Magnetic moments of Na2NiV2F14 (C2/m)

The starting structure is that of Zr2Ag2ZnF14 (C2/m), with Zn replaced by Ni, Ag replaced by Na, and Zr replaced by V.

Method
VASP relaxed the atoms and the lattice in PBE+U, with PBE PAW potentials (F, Na_pv, V_pv, Ni_pv), a 520 eV cutoff, Gaussian smearing of 0.05 eV, U = 3.25 eV on V d, U = 6.2 eV on Ni d and 4×4×3 k-points along the computed cell's own vectors. r2SCAN was run once at that geometry, with no U, from the same starting spins. The spins are collinear and spin–orbit coupling is left out, so no moment has an orbital part. An atom's moment is the part within a sphere round it, so the atoms' moments needn't add up to the cell's. In a test, such moments on V to Ni lay typically 0.2 to 0.4 μB from measured ordered moments.

Computing times, on virtual CPUs of a shared Intel Xeon server
Method | k-points | Work | Runs | Total CPU time
PBE+U (VASP) | 4×4×3 | 1 cell of 19 atoms, relaxed | 9 | 4.6 h
r2SCAN (VASP) | 4×4×3 | 1 cell of 19 atoms, fixed geometry | 1 | 2.1 h
A total includes any relaxation, mostly from another method's geometry, and further runs for band edges, spin states, other properties or references, whose cells and meshes can differ.

A machine-learned potential finds that the relaxed structure, once disturbed, distorts and gains about 35 meV per atom or more. The PBE+U formation energy is against the pure elements, each relaxed by the same method but with no U on V or Ni. It includes the fitted corrections of Wang et al. (2021) that the Materials Project uses: −0.462 eV for each F, −1.700 eV for each V and −2.541 eV for each Ni. In a test on known compounds, such values lay typically 0.05 eV per atom from measured enthalpies, and over 0.18 in one case of ten. It doesn't show whether the crystal is stable against other compounds.

Results
Net spin moment of the 19-atom cell: PBE+U gives 2.00 μB, r2SCAN gives 2.05 μB
Formation energy: PBE+U gives −2.670 eV/atom
Volume: PBE+U gives 13.75 Å³ per atom

In PBE+U the state given has parallel spins, and a gap at the computed k-points. Its spins started with sizes of 3 μB on V and 3 μB on Ni. The crystal was relaxed from a start with parallel spins. No other order was tried, so the true one is left open. The relaxation kept the symmetry of the atoms and their starting spins. Any distortions of under 0.02 Å were then averaged out.

Structure
The crystal is monoclinic, C2/m (No. 12), with a = 8.788 Å, b = 6.550 Å, c = 9.098 Å, β = 93.7°. These and the sites are of the conventional cell, and the computed one has 19 atoms.

Element | Site | Position | Spin moment in PBE+U (μB) | Spin moment in r2SCAN (μB)
F | 2a | 0, 0, 0 | 0.00 | 0.00
F | 8j | 0.0902, 0.2846, 0.1354 | 0.01 | 0.02
F | 4i | 0.2962, 0, 0.1072 | 0.01 | 0.02
F | 4i | 0.0693, 0, 0.7294 | 0.00 | 0.00
F | 8j | 0.1940, 0.1686, 0.3517 | −0.01 | 0.00
F | 2d | 0, 1/2, 1/2 | −0.13 | 0.04
Na | 4i | 0.2830, 0, 0.5848 | 0.00 | 0.00
V | 4i | 0.1163, 0, 0.2018 | 0.14 | 0.02
Ni | 2b | 0, 1/2, 0 | 1.84 | 1.77